Crystal record: Al2Ga2PAs2Sb (P1)

Al2Ga2PAs2Sb was modelled from Ga4PAs2Sb (I-4; itself made from GaSb by substitution) by replacing 50% of the Ga by Al in an ordered pattern.

Method
Structure relaxed by HSE06 in our DFT code. Relaxed separately: r2SCAN (our DFT code) and the machine-learned potential SevenNet-0+D3(BJ).

Computing times, on virtual CPUs of a shared AMD EPYC server
Method | k-points | One run
HSE06 (our DFT code) | 3×3×3 | 74 s on 1 CPU
r2SCAN (our DFT code) | 7×7×7 | 4.3 min on 1 CPU
r2SCAN+rVV10 (our DFT code) | 7×7×7 | 2.1 min on 8 CPUs
r2SCANh (VASP) | 3×3×3 | not given
SevenNet-0+D3(BJ) | n/a | under 1 s on 1 CPU
One run is the wall time to compute the 8-atom cell from scratch, at fixed geometry with those k-points, plus any analysis of its bands, orbitals and charges, which differs between methods. Semilocal runs correct the energies, forces and stresses of HSE06 (our DFT code) and r2SCANh (VASP) for a coarse k-mesh, and a single run's time leaves them out.

Spin-orbit coupling is left out of the properties listed below, though the crystal holds Sb. The formation energy's elemental references include orthorhombic P. The HSE06 k-mesh is coarse, which can put its gap about 0.05 eV off.

Structure
The crystal is triclinic (P1). Its primitive cell in POSCAR format:
Al2Ga2PAs2Sb
1.0
-0.0023 5.7404 -4.0619
-0.0022 5.7424 4.0648
4.0657 -5.743 -0.0014
P Al Ga As Sb
1 2 2 2 1
Direct
0.7492 0.25 0.4992
0.1237 0.5989 0.9877
0.8636 0.8767 0.4752
0.6145 0.1376 0.0132
0.3983 0.386 0.5231
0.4999 0.5019 0.0018
0.2509 0.75 0.501
0.9999 0.9989 0.9988

Stability
At 0 K, HSE06 finds no imaginary vibration at the zone centre.

Properties
Property | Method and value
Band gap (eV) | HSE06 gives 1.60, r2SCAN gives 1.30
Formation energy (eV/atom) | HSE06 gives −0.463, r2SCAN gives −0.459, SevenNet-0+D3(BJ) gives −0.325
Volume per atom (Å³) | HSE06 gives 23.70, r2SCAN gives 23.63, SevenNet-0+D3(BJ) gives 23.34
Bulk modulus (GPa) | SevenNet-0+D3(BJ) gives 69

In HSE06 the gap is direct. Local-orbital PBEsol in the program CP2K disagrees on the band gap, giving 0.75 eV. WC in the program GPAW disagrees on the band gap, giving 0.83 eV. TM in the program VASP has no result, as its relaxation didn't settle in 14 steps.